Relaxed structures: Ga2CS

A uniaxial stress strained Ga2CS along [0001]. Positive strain is tensile. Indices refer to the conventional cell of the ordered crystal (R3m). The atoms and the rest of the lattice relaxed, so that the only stress is the imposed one.

Ga2CS (R3m), relaxed in PBEsol (GPAW):
{"group": "R3m", "cell": {"a": 3.504, "c": 18.353}, "sites": [["C", "3a", 0, 0, 0.1277], ["Ga", "3a", 0, 0, 0.0203], ["Ga", "3a", 0, 0, 0.4801], ["S", "3a", 0, 0, 0.6219]]}

Ga2CS (R3m), -2% uniaxial strain along [0001], relaxed in PBEsol (GPAW):
{"group": "R3m", "cell": {"a": 3.515, "c": 17.986}, "sites": [["C", "3a", 0, 0, 0.1285], ["Ga", "3a", 0, 0, 0.0197], ["Ga", "3a", 0, 0, 0.4807], ["S", "3a", 0, 0, 0.6211]]}

Ga2CS (R3m), -1% uniaxial strain along [0001], relaxed in PBEsol (GPAW):
{"group": "R3m", "cell": {"a": 3.509, "c": 18.169}, "sites": [["C", "3a", 0, 0, 0.1281], ["Ga", "3a", 0, 0, 0.02], ["Ga", "3a", 0, 0, 0.4805], ["S", "3a", 0, 0, 0.6215]]}

Ga2CS (R3m), +1% uniaxial strain along [0001], relaxed in PBEsol (GPAW):
{"group": "R3m", "cell": {"a": 3.5, "c": 18.536}, "sites": [["C", "3a", 0, 0, 0.8727], ["Ga", "3a", 0, 0, 0.5203], ["Ga", "3a", 0, 0, 0.9794], ["S", "3a", 0, 0, 0.3776]]}

Ga2CS (R3m), +2% uniaxial strain along [0001], relaxed in PBEsol (GPAW):
{"group": "R3m", "cell": {"a": 3.496, "c": 18.72}, "sites": [["C", "3a", 0, 0, 0.8731], ["Ga", "3a", 0, 0, 0.5208], ["Ga", "3a", 0, 0, 0.9791], ["S", "3a", 0, 0, 0.3769]]}

Ga2CS (R3m), +2% uniaxial strain along [0001], other dimensions held, relaxed in PBEsol (GPAW):
{"group": "R3m", "cell": {"a": 3.504, "c": 18.72}, "sites": [["C", "3a", 0, 0, 0.8731], ["Ga", "3a", 0, 0, 0.5209], ["Ga", "3a", 0, 0, 0.9791], ["S", "3a", 0, 0, 0.3768]]}
